Relaxed structures: MoSi2

In MoSi2, one Mo atom in 9 was replaced by Fe, Sb or Au. All runs used one cell of 27 atoms, in which the atoms and the lattice relaxed.

MoSi2 (P6222), relaxed in HSE12s:
{"group": "P6_222", "cell": {"a": 4.563, "c": 6.532}, "sites": [["Mo", "3c", 0, 0.5, "2/3"], ["Si", "6i", 0.1637, 0.3274, 0]]}

Fe substituting for Mo in MoSi2 (P6222), 1 in 9, spin-polarized, relaxed in r2SCAN:
27
Lattice="6.84 3.9739 -0.0003 6.84 -3.9739 -0.0003 2.2803 3.9739 -6.5508" pbc="T T T"
Si 11.387 2.691 -6.531
Mo 4.567 3.974 -6.55
Si 6.855 5.255 -6.528
Si 8.002 0.647 -4.366
Mo 5.697 1.988 -4.375
Mo 10.238 1.983 -4.361
Si 3.397 3.316 -4.366
Si 8.003 3.322 -4.406
Si 12.506 3.336 -4.36
Si 5.73 4.621 -4.36
Si 10.24 4.629 -4.405
Mo 8.005 5.966 -4.363
Si 10.23 0.647 -2.191
Mo 3.423 1.988 -2.176
Mo 7.955 1.992 -2.189
Mo 12.562 1.983 -2.19
Si 5.723 3.316 -2.185
Si 10.294 3.336 -2.192
Si 7.958 4.621 -2.186
Si 7.957 -0.652 -2.146
Si 5.72 0.655 -2.146
Si 6.84 -2.67 0
Si 4.574 -1.283 -0.021
Fe 6.84 -0.005 0
Mo 11.393 0.001 -0.001
Si 9.105 1.281 -0.024
Si 6.84 2.671 0

Fe substituting for Mo in MoSi2 (P6222), 1 in 9, spin-polarized, relaxed in PBEsol:
27
Lattice="6.818 3.9643 -0.0008 6.818 -3.9643 -0.0008 2.2734 3.9643 -6.5389" pbc="T T T"
Si 11.348 2.679 -6.52
Mo 4.555 3.964 -6.538
Si 6.837 5.248 -6.517
Si 7.975 0.646 -4.357
Mo 5.679 1.982 -4.37
Mo 10.208 1.978 -4.356
Si 3.388 3.306 -4.358
Si 7.982 3.315 -4.406
Si 12.468 3.327 -4.351
Si 5.71 4.611 -4.353
Si 10.204 4.618 -4.404
Mo 7.977 5.952 -4.353
Si 10.199 0.647 -2.187
Mo 3.413 1.982 -2.17
Mo 7.932 1.988 -2.187
Mo 12.519 1.978 -2.185
Si 5.703 3.306 -2.182
Si 10.26 3.327 -2.191
Si 7.935 4.611 -2.183
Si 7.928 -0.649 -2.135
Si 5.705 0.653 -2.137
Si 6.818 -2.657 -0.001
Si 4.561 -1.285 -0.02
Fe 6.818 -0.004 -0.001
Mo 11.354 0 -0.002
Si 9.072 1.284 -0.024
Si 6.818 2.656 -0.001

Fe substituting for Mo in MoSi2 (P6222), 1 in 9, spin-polarized, relaxed in HSE06:
27
Lattice="6.8374 3.9685 -0.0004 6.8374 -3.9685 -0.0004 2.2795 3.9685 -6.527" pbc="T T T"
Si 11.392 2.687 -6.508
Mo 4.564 3.97 -6.526
Si 6.844 5.248 -6.506
Mo 5.696 1.986 -4.355
Si 7.994 3.311 -4.378
Si 10.241 4.627 -4.38
Si 7.998 0.647 -4.349
Mo 10.23 1.979 -4.344
Si 3.395 3.313 -4.349
Si 12.502 3.331 -4.345
Si 5.728 4.615 -4.344
Mo 8.006 5.958 -4.35
Si 10.226 0.646 -2.184
Mo 3.421 1.986 -2.172
Mo 7.949 1.989 -2.178
Mo 12.562 1.979 -2.184
Si 5.722 3.313 -2.178
Si 10.29 3.331 -2.183
Si 7.956 4.616 -2.179
Si 7.96 -0.657 -2.15
Si 5.714 0.658 -2.148
Si 6.837 -2.677 0
Si 4.563 -1.282 -0.02
Fe 6.837 -0.005 0
Mo 11.39 0.001 -0.002
Si 9.11 1.279 -0.022
Si 6.837 2.676 0

Fe substituting for Mo in MoSi2 (P6222), 1 in 9, spin-polarized, relaxed in HSE12s:
27
Lattice="6.8428 3.9641 0.0019 6.8428 -3.9641 0.0019 2.2791 3.9641 -6.5101" pbc="T T T"
Si 11.404 2.68 -6.495
Mo 4.567 3.963 -6.506
Si 6.839 5.247 -6.495
Si 7.99 3.307 -4.363
Si 10.257 4.621 -4.363
Si 8.003 0.645 -4.335
Mo 5.704 1.984 -4.329
Mo 10.239 1.979 -4.33
Si 3.393 3.314 -4.338
Si 12.511 3.327 -4.33
Si 5.731 4.607 -4.331
Mo 8.004 5.95 -4.337
Si 10.234 0.643 -2.175
Mo 3.418 1.984 -2.179
Mo 7.961 1.986 -2.169
Mo 12.569 1.979 -2.174
Si 5.729 3.314 -2.17
Si 10.296 3.327 -2.175
Si 7.962 4.609 -2.172
Si 7.975 -0.658 -2.144
Si 5.708 0.657 -2.143
Si 6.843 -2.678 0.002
Si 4.561 -1.284 -0.011
Fe 6.843 0.001 0.002
Mo 11.398 -0.001 0
Si 9.126 1.283 -0.011
Si 6.843 2.677 0.002

Sb substituting for Mo in MoSi2 (P6222), 1 in 9, relaxed in r2SCAN:
27
Lattice="7.0187 4.0435 0.0358 7.0187 -4.0435 0.0358 2.3054 4.0435 -6.596" pbc="T T T"
Si 6.968 2.705 -6.569
Mo 4.656 4.031 -6.57
Si 11.83 5.424 -6.541
Si 12.846 3.317 -4.362
Si 3.462 3.359 -4.38
Si 5.859 4.65 -4.36
Mo 8.181 6.048 -4.419
Si 8.186 0.644 -4.35
Mo 5.858 1.995 -4.315
Mo 10.473 1.978 -4.322
Si 8.154 3.282 -4.327
Si 10.638 4.661 -4.275
Si 8.189 -0.762 -2.197
Si 5.705 0.617 -2.25
Si 10.484 0.606 -2.165
Mo 3.466 1.995 -2.245
Mo 12.888 1.978 -2.167
Si 5.862 3.359 -2.18
Si 8.157 4.687 -2.175
Mo 8.162 2.005 -2.106
Si 10.516 3.317 -2.126
Si 7.019 -2.634 0.036
Si 9.374 -1.338 0.044
Mo 11.687 -0.012 0.045
Sb 7.019 0.349 0.036
Si 4.513 1.381 0.016
Si 7.019 3.011 0.036

Sb substituting for Mo in MoSi2 (P6222), 1 in 9, relaxed in PBEsol:
27
Lattice="6.9991 4.0311 0.031 6.9991 -4.0311 0.031 2.3035 4.0311 -6.593" pbc="T T T"
Si 6.944 2.7 -6.566
Mo 4.643 4.023 -6.571
Si 11.787 5.408 -6.542
Si 8.163 0.648 -4.357
Si 3.46 3.349 -4.382
Si 12.814 3.313 -4.366
Si 5.84 4.644 -4.362
Mo 8.164 6.031 -4.417
Mo 5.84 1.995 -4.317
Mo 10.449 1.975 -4.332
Si 8.127 3.284 -4.316
Si 10.6 4.655 -4.281
Si 5.702 0.624 -2.25
Si 8.175 -0.747 -2.215
Si 10.462 0.613 -2.169
Mo 3.463 1.995 -2.245
Mo 12.852 1.975 -2.168
Si 5.843 3.349 -2.18
Si 8.139 4.679 -2.174
Mo 8.138 2 -2.114
Si 10.487 3.313 -2.134
Si 6.999 -2.652 0.031
Si 9.357 -1.331 0.034
Mo 11.658 -0.008 0.04
Sb 6.999 0.287 0.031
Si 4.514 1.377 0.011
Si 6.999 2.967 0.031

Sb substituting for Mo in MoSi2 (P6222), 1 in 9, relaxed in HSE06:
27
Lattice="7.0062 4.0309 0.0332 7.0062 -4.0309 0.0332 2.3037 4.0309 -6.5682" pbc="T T T"
Si 6.961 2.706 -6.537
Mo 4.648 4.017 -6.539
Si 11.81 5.406 -6.511
Si 3.457 3.344 -4.362
Mo 8.166 6.027 -4.403
Si 8.172 0.641 -4.331
Mo 5.851 1.985 -4.294
Mo 10.455 1.973 -4.31
Si 8.142 3.271 -4.315
Si 12.828 3.306 -4.347
Si 5.851 4.635 -4.342
Si 10.623 4.648 -4.263
Si 8.174 -0.76 -2.187
Si 5.693 0.617 -2.239
Si 10.465 0.604 -2.16
Mo 3.459 1.985 -2.241
Mo 12.867 1.973 -2.159
Si 5.853 3.344 -2.173
Si 8.144 4.672 -2.171
Mo 8.15 1.996 -2.098
Si 10.494 3.306 -2.122
Si 7.006 -2.624 0.033
Si 9.355 -1.325 0.035
Mo 11.668 -0.014 0.038
Sb 7.006 0.356 0.033
Si 4.506 1.375 0.01
Si 7.006 3.001 0.033

Au substituting for Mo in MoSi2 (P6222), 1 in 9, relaxed in r2SCAN:
27
Lattice="6.8787 4.0528 -0.0101 6.8787 -4.0528 -0.0101 2.3026 4.0528 -6.6064" pbc="T T T"
Si 9.174 1.096 -6.615
Si 11.57 2.666 -6.583
Au 9.174 3.535 -6.615
Mo 13.732 4.079 -6.62
Si 6.898 5.389 -6.604
Si 9.174 6.743 -6.615
Si 8.037 0.719 -4.417
Mo 10.31 2.03 -4.382
Mo 5.738 2.069 -4.393
Si 3.416 3.426 -4.401
Si 12.556 3.444 -4.398
Si 5.779 4.742 -4.402
Si 10.289 4.795 -4.45
Mo 8.067 6.138 -4.407
Si 8.01 3.421 -4.348
Si 8.035 -0.632 -2.277
Mo 12.614 2.03 -2.252
Si 5.756 0.742 -2.175
Si 10.266 0.689 -2.223
Mo 3.428 2.069 -2.222
Mo 7.978 2.085 -2.217
Si 5.75 3.426 -2.213
Si 10.368 3.444 -2.237
Si 8.008 4.771 -2.207
Si 4.475 -1.387 -0.041
Mo 2.313 0.026 -0.005
Si 9.147 1.336 -0.02

Au substituting for Mo in MoSi2 (P6222), 1 in 9, relaxed in PBEsol:
27
Lattice="6.8604 4.0397 -0.0177 6.8604 -4.0397 -0.0177 2.3038 4.0397 -6.5998" pbc="T T T"
Si 9.157 1.11 -6.616
Si 11.541 2.652 -6.592
Au 9.157 3.567 -6.616
Mo 13.705 4.062 -6.627
Si 6.886 5.364 -6.599
Si 9.157 6.719 -6.616
Si 8.02 0.717 -4.421
Mo 10.285 2.026 -4.391
Mo 5.724 2.06 -4.395
Si 3.415 3.411 -4.4
Si 7.991 3.408 -4.352
Si 12.533 3.428 -4.408
Si 5.763 4.728 -4.4
Si 10.268 4.773 -4.446
Mo 8.051 6.118 -4.41
Si 8.018 -0.631 -2.281
Mo 12.585 2.026 -2.26
Si 5.741 0.734 -2.187
Si 10.247 0.689 -2.233
Mo 3.425 2.06 -2.221
Mo 7.959 2.079 -2.224
Si 5.734 3.411 -2.216
Si 10.337 3.428 -2.242
Si 7.99 4.756 -2.213
Si 4.469 -1.388 -0.042
Mo 2.305 0.022 -0.007
Si 9.123 1.325 -0.034
